Relaxed structures: In3GaSe2S2

In In3GaSe2S2, one S atom in 8 (site 1 of 4) was replaced by P or As. All runs used one cell of 32 atoms, in which the atoms and the lattice relaxed.

In3GaSe2S2 (Pm), relaxed in r2SCAN+D3(BJ):
{"group": "Pm", "cell": {"a": 6.717, "b": 3.871, "c": 16.419, "beta": 90.33}, "sites": [["Ga", "1a", 0.6608, 0, 0.9136], ["Ga", "1a", 0.9886, 0, 0.4131], ["In", "1a", 0.667, 0, 0.0741], ["In", "1a", 0.997, 0, 0.5732], ["In", "1b", 0.1667, 0.5, 0.0842], ["In", "1b", 0.1706, 0.5, 0.9155], ["In", "1b", 0.5041, 0.5, 0.5845], ["In", "1b", 0.507, 0.5, 0.416], ["S", "1a", 0.3496, 0, 0.8472], ["S", "1a", 0.6808, 0, 0.3464], ["S", "1b", 0.8159, 0.5, 0.8554], ["S", "1b", 0.8292, 0.5, 0.1473], ["Se", "1a", 0.342, 0, 0.1633], ["Se", "1a", 0.6761, 0, 0.6637], ["Se", "1b", 0.1492, 0.5, 0.3452], ["Se", "1b", 0.162, 0.5, 0.6572]]}

In3GaSe2S2 (Pm), relaxed in rVV10:
{"group": "Pm", "cell": {"a": 6.867, "b": 3.96, "c": 16.302, "beta": 90.4}, "sites": [["Ga", "1a", 0.6615, 0, 0.9119], ["Ga", "1a", 0.9886, 0, 0.411], ["In", "1a", 0.6682, 0, 0.0766], ["In", "1a", 0.9977, 0, 0.5752], ["In", "1b", 0.1662, 0.5, 0.0859], ["In", "1b", 0.1695, 0.5, 0.913], ["In", "1b", 0.5037, 0.5, 0.5865], ["In", "1b", 0.5063, 0.5, 0.4138], ["S", "1a", 0.3496, 0, 0.8441], ["S", "1a", 0.6805, 0, 0.3431], ["S", "1b", 0.8154, 0.5, 0.8517], ["S", "1b", 0.8301, 0.5, 0.1509], ["Se", "1a", 0.342, 0, 0.167], ["Se", "1a", 0.6762, 0, 0.6672], ["Se", "1b", 0.1488, 0.5, 0.3408], ["Se", "1b", 0.1623, 0.5, 0.6613]]}

In3GaSe2S2 (Pm), relaxed in r2SCAN+rVV10:
{"group": "Pm", "cell": {"a": 6.713, "b": 3.869, "c": 16.397, "beta": 90.34}, "sites": [["Ga", "1a", 0.6607, 0, 0.9134], ["Ga", "1a", 0.9889, 0, 0.4128], ["In", "1a", 0.6668, 0, 0.0743], ["In", "1a", 0.9971, 0, 0.5732], ["In", "1b", 0.1666, 0.5, 0.0844], ["In", "1b", 0.1705, 0.5, 0.9154], ["In", "1b", 0.5041, 0.5, 0.5846], ["In", "1b", 0.5071, 0.5, 0.4159], ["S", "1a", 0.3494, 0, 0.8467], ["S", "1a", 0.681, 0, 0.3459], ["S", "1b", 0.8158, 0.5, 0.8549], ["S", "1b", 0.8291, 0.5, 0.1479], ["Se", "1a", 0.342, 0, 0.1639], ["Se", "1a", 0.6763, 0, 0.6641], ["Se", "1b", 0.1495, 0.5, 0.3447], ["Se", "1b", 0.1619, 0.5, 0.6577]]}

In3GaSe2S2 (Pm), relaxed in HSE06+D3(BJ):
{"group": "Pm", "cell": {"a": 6.657, "b": 3.837, "c": 15.99, "beta": 90.31}, "sites": [["Ga", "1a", 0.6611, 0, 0.912], ["Ga", "1a", 0.9893, 0, 0.4115], ["In", "1a", 0.6671, 0, 0.076], ["In", "1a", 0.9974, 0, 0.575], ["In", "1b", 0.1659, 0.5, 0.0856], ["In", "1b", 0.1699, 0.5, 0.9135], ["In", "1b", 0.504, 0.5, 0.5859], ["In", "1b", 0.5073, 0.5, 0.414], ["S", "1a", 0.3489, 0, 0.8438], ["S", "1a", 0.6809, 0, 0.3428], ["S", "1b", 0.8162, 0.5, 0.852], ["S", "1b", 0.8288, 0.5, 0.1511], ["Se", "1a", 0.3415, 0, 0.1668], ["Se", "1a", 0.6761, 0, 0.6672], ["Se", "1b", 0.15, 0.5, 0.3417], ["Se", "1b", 0.1621, 0.5, 0.6612]]}

P substituting for S (site 1 of 4) in In3GaSe2S2 (Pm), 1 in 8, relaxed in r2SCAN+D3(BJ):
32
Lattice="0 -7.7926 0 6.7556 -3.8963 0.0058 0.0186 3.8963 16.1196" pbc="T T T"
In 2.241 -7.793 1.236
In 2.243 -3.896 1.191
In 5.642 -9.728 1.345
In 5.642 -5.857 1.345
S 1.155 -5.836 2.408
S 1.155 -1.957 2.408
Se 4.468 -3.896 2.628
Se 4.464 -7.793 2.659
Se 5.749 -9.742 5.556
Se 5.749 -5.843 5.556
S 2.158 -3.896 5.567
S 2.16 0 5.564
Ga 0.085 -3.896 6.645
Ga 0.088 0 6.642
In 3.335 -5.844 6.694
In 3.335 -1.948 6.694
In 0.046 -3.896 9.278
In 0.048 0 9.276
In 3.373 -5.841 9.464
In 3.373 -1.951 9.464
Se 5.69 -5.844 10.639
Se 5.69 -1.949 10.639
Se 2.228 0 10.749
Se 2.22 -3.896 10.753
P 4.397 0 13.513
S 4.388 -3.896 13.692
S 1.233 -1.948 13.825
S 1.233 1.948 13.825
In 5.569 -5.915 14.685
Ga 2.288 -3.896 14.719
In 5.569 -1.877 14.685
Ga 2.368 0 14.653

P substituting for S (site 1 of 4) in In3GaSe2S2 (Pm), 1 in 8, relaxed in rVV10:
32
Lattice="0 -7.96 0 6.8962 -3.98 0.0071 0.0222 3.98 16.094" pbc="T T T"
In 2.283 -3.98 1.229
In 2.28 -7.96 1.282
In 5.764 -9.939 1.365
In 5.764 -5.982 1.365
S 1.174 -5.962 2.463
S 1.174 -1.998 2.463
Se 4.562 -7.96 2.709
Se 4.564 -3.98 2.68
Se 5.87 -9.951 5.483
Se 5.87 -5.969 5.483
S 2.207 -3.98 5.511
S 2.21 0 5.507
Ga 0.088 -3.98 6.602
Ga 0.092 0 6.597
In 3.409 -5.97 6.653
In 3.409 -1.991 6.653
In 0.042 -3.98 9.285
In 0.045 0 9.281
In 3.444 -5.964 9.471
In 3.444 -1.996 9.471
Se 5.807 -5.969 10.672
Se 5.807 -1.991 10.672
Se 2.265 -3.98 10.782
Se 2.277 0 10.775
P 4.489 0 13.433
S 4.482 -3.98 13.638
S 1.265 -1.991 13.76
S 1.265 1.991 13.76
In 5.69 -6.05 14.63
In 5.69 -1.91 14.63
Ga 2.428 0 14.615
Ga 2.336 -3.98 14.687

P substituting for S (site 1 of 4) in In3GaSe2S2 (Pm), 1 in 8, relaxed in r2SCAN+rVV10:
32
Lattice="0 -7.7893 0 6.753 -3.8947 0.0056 0.0182 3.8947 16.0997" pbc="T T T"
In 2.24 -7.789 1.235
In 2.242 -3.895 1.192
In 5.64 -9.723 1.346
In 5.64 -5.855 1.346
S 1.155 -5.834 2.413
S 1.155 -1.956 2.413
Se 4.465 -3.895 2.631
Se 4.461 -7.789 2.664
Se 5.747 -9.738 5.542
Se 5.747 -5.841 5.542
S 2.159 0 5.55
S 2.158 -3.895 5.554
Ga 0.086 -3.895 6.635
Ga 0.088 0 6.632
In 3.334 -5.842 6.684
In 3.334 -1.947 6.684
In 0.042 -3.895 9.268
In 0.048 0 9.266
In 3.371 -5.839 9.454
In 3.371 -1.951 9.454
Se 5.687 -5.841 10.632
Se 5.687 -1.949 10.632
Se 2.215 -3.895 10.744
Se 2.227 0 10.743
P 4.396 0 13.491
S 4.386 -3.895 13.666
S 1.233 -1.947 13.8
S 1.233 1.947 13.8
Ga 2.367 0 14.634
In 5.567 -5.912 14.666
Ga 2.287 -3.895 14.698
In 5.567 -1.878 14.666

As substituting for S (site 1 of 4) in In3GaSe2S2 (Pm), 1 in 8, relaxed in r2SCAN+D3(BJ):
32
Lattice="0 -7.8075 0 6.7728 -3.9037 0.0106 0.0297 3.9037 16.1544" pbc="T T T"
In 2.251 -3.904 1.211
In 2.246 -7.807 1.254
In 5.659 -9.745 1.369
In 5.659 -5.87 1.369
S 1.16 -5.847 2.424
S 1.16 -1.961 2.424
Se 4.48 -3.904 2.643
Se 4.472 -7.807 2.676
Se 5.769 -9.759 5.571
Se 5.769 -5.856 5.571
S 2.169 -3.904 5.581
S 2.172 0 5.578
Ga 0.094 0 6.644
In 3.349 -5.855 6.705
Ga 0.093 -3.904 6.654
In 3.349 -1.953 6.705
In 0.047 -3.904 9.288
In 0.045 0 9.276
In 3.377 -5.85 9.476
In 3.377 -1.958 9.476
Se 5.702 -5.853 10.642
Se 5.702 -1.955 10.642
Se 2.222 -3.904 10.768
Se 2.226 0 10.753
As 4.435 0 13.456
S 4.413 -3.904 13.75
S 1.254 -1.952 13.879
S 1.254 1.952 13.879
In 5.613 -5.911 14.743
In 5.613 -1.897 14.743
Ga 2.369 0 14.706
Ga 2.311 -3.904 14.773

As substituting for S (site 1 of 4) in In3GaSe2S2 (Pm), 1 in 8, relaxed in rVV10:
32
Lattice="0 -7.9773 0 6.9158 -3.9886 0.0132 0.0364 3.9886 16.1331" pbc="T T T"
In 2.29 -7.977 1.303
In 2.293 -3.989 1.252
In 5.787 -9.958 1.394
In 5.787 -5.997 1.394
S 1.182 -5.976 2.482
S 1.182 -2.002 2.482
Se 4.576 -7.977 2.73
Se 4.581 -3.989 2.696
Se 5.89 -9.97 5.501
Se 5.89 -5.985 5.501
S 2.216 -3.989 5.525
S 2.221 0 5.521
Ga 0.094 -3.989 6.615
Ga 0.095 0 6.599
In 3.421 -5.982 6.662
In 3.421 -1.996 6.662
In 0.046 -3.989 9.299
In 0.043 0 9.28
In 3.45 -5.974 9.482
In 3.45 -2.004 9.482
Se 5.821 -5.978 10.678
Se 5.821 -1.999 10.678
Se 2.27 -3.989 10.8
Se 2.277 0 10.777
As 4.533 0 13.37
S 4.515 -3.989 13.704
S 1.291 -1.995 13.82
S 1.291 1.995 13.82
In 5.743 -6.047 14.697
Ga 2.365 -3.989 14.746
In 5.743 -1.93 14.697
Ga 2.431 0 14.674

As substituting for S (site 1 of 4) in In3GaSe2S2 (Pm), 1 in 8, relaxed in r2SCAN+rVV10:
32
Lattice="0 -7.8032 0 6.7693 -3.9016 0.0079 0.0232 3.9016 16.1332" pbc="T T T"
In 2.25 -3.902 1.21
In 2.246 -7.803 1.252
In 5.658 -9.74 1.368
In 5.658 -5.867 1.368
S 1.161 -5.844 2.429
S 1.161 -1.959 2.429
Se 4.478 -3.902 2.646
Se 4.471 -7.803 2.68
Se 5.76 -9.753 5.555
Se 5.76 -5.853 5.555
S 2.162 -3.902 5.564
S 2.166 0 5.56
Ga 0.088 -3.902 6.645
Ga 0.089 0 6.633
In 3.342 -5.852 6.692
In 3.342 -1.952 6.692
In 0.044 -3.902 9.28
In 0.043 0 9.264
In 3.375 -5.846 9.463
In 3.375 -1.957 9.463
Se 5.697 -5.848 10.635
Se 5.697 -1.955 10.635
Se 2.224 0 10.742
Se 2.22 -3.902 10.758
As 4.425 0 13.429
S 4.404 -3.902 13.722
S 1.245 -1.95 13.851
S 1.245 1.95 13.851
In 5.603 -5.908 14.722
Ga 2.303 -3.902 14.748
In 5.603 -1.895 14.722
Ga 2.361 0 14.683
